Computed properties of SrAu2ZnGa2 (P-3m1)

This crystal was derived from SrAu2InGa2 (P-3m1) by replacing In by Zn.

r2SCAN: meta-GGA DFT (our DFT code), gave the structure
HSE06: hybrid DFT (our DFT code), relaxed for itself

Computing times, on virtual CPUs of a shared AMD EPYC server
Method | k-points | One run
r2SCAN (our DFT code) | 9×9×5 | 61 s on 1 CPU
r2SCAN+D3(BJ)-ATM (our DFT code) | 9×9×5 | 35 s on 1 CPU
MS0 (VASP) | 9×9×5 | not given
HSE06 (our DFT code) | 7×7×4 | 57 s on 4 CPUs
One run is the wall time to compute the 6-atom cell from scratch, at fixed geometry with those k-points, plus any analysis of its bands, orbitals and charges, which differs between methods.

The plasma energy is the unscreened one, from the bands' slopes on the Fermi surface, which was sampled on a fine grid of its own, and not on the k-mesh. It is not the plasmon's energy, which is shifted by transitions between bands. Among metals that have been measured, Drude fits to optical data mostly come within 10% of such values for simple and noble metals. They are up to about 40% lower for transition metals and their compounds, and lower still for strongly correlated ones. The mean over directions is a root mean square, and can be far from the value in any one direction: here the values in the basal plane and along c differ by a factor of up to 3.2. Spin-orbit coupling can matter with Au: in tests on metals with 5d elements, it lowered the plasma energy by 5% typically and 17% at most. The resistivity is only the part that phonons cause in a perfect, ordered crystal, by the Boltzmann equation with harmonic phonons and no thermal expansion. In tests, half of 74 compounds measured 1.1 to 2 times r2SCAN's value, or 1.2 to 2.1 times PBEsol's, in part from their defects. A quarter measured more, carbides often several times as much, and a few about a third less than was computed. Spin-orbit coupling is left out, and can matter with Au: in tests with Ta, W, Re, Ir and Pt, leaving it out put the resistivity 4 to 36% low. The mean over directions is the inverse of the mean conductivity, and is near a polycrystal's value. HSE06 tends to make a metal's bands too wide and its moments too large, so a GGA is often nearer to measurement.

{"space_group": "P-3m1 (No. 164)", "abc_angstrom": [4.421, 4.421, 7.322], "angles": [90, 90, 120], "sites": [["Ga", "2d", 0.6667, 0.3333, 0.2978], ["Sr", "1a", 0, 0, 0], ["Zn", "1b", 0, 0, 0.5], ["Au", "2d", 0.3333, 0.6667, 0.3219]]}

At 0 K, r2SCAN finds no imaginary vibration in a supercell of 192 atoms.

Property | r2SCAN | HSE06
Formation energy (eV/atom) | −0.491 | −0.468
Volume per atom (Å³) | 20.66 | 21.02
Resistivity from phonons at 300 K (mean over directions), in μΩ cm | 20.2 | n/a
Drude plasma energy (mean over directions), in eV | 5.86 | n/a

It has no band gap in r2SCAN. It has none in HSE06 either.